Relaxed structures: Sn3GeO8

In Sn3GeO8, every Ge atom was replaced by Si or Hf. Each began in the structure of Sn3GeO8, and the atoms and the lattice relaxed within its symmetry.

Sn3SiO8 (Pmmm), unstable to distortion according to a learned potential, relaxed in PBEsol (VASP):
{"group": "Pmmm", "cell": {"a": 3.097, "b": 6.52, "c": 6.631}, "sites": [["O", "2o", 0.5, 0.2176, 0], ["O", "2p", 0.5, 0.3047, 0.5], ["O", "2q", 0, 0, 0.3029], ["O", "2r", 0, 0.5, 0.1749], ["Si", "1f", 0.5, 0.5, 0], ["Sn", "1a", 0, 0, 0], ["Sn", "1d", 0.5, 0, 0.5], ["Sn", "1g", 0, 0.5, 0.5]]}

Sn3SiO8 (Pmmm), held on the lattice of Sn3GeO8, relaxed in PBEsol (VASP):
{"group": "Pmmm", "cell": {"a": 3.142, "b": 6.608, "c": 6.672}, "sites": [["O", "2o", 0.5, 0.2167, 0], ["O", "2p", 0.5, 0.3053, 0.5], ["O", "2q", 0, 0, 0.3039], ["O", "2r", 0, 0.5, 0.1744], ["Si", "1f", 0.5, 0.5, 0], ["Sn", "1a", 0, 0, 0], ["Sn", "1d", 0.5, 0, 0.5], ["Sn", "1g", 0, 0.5, 0.5]]}
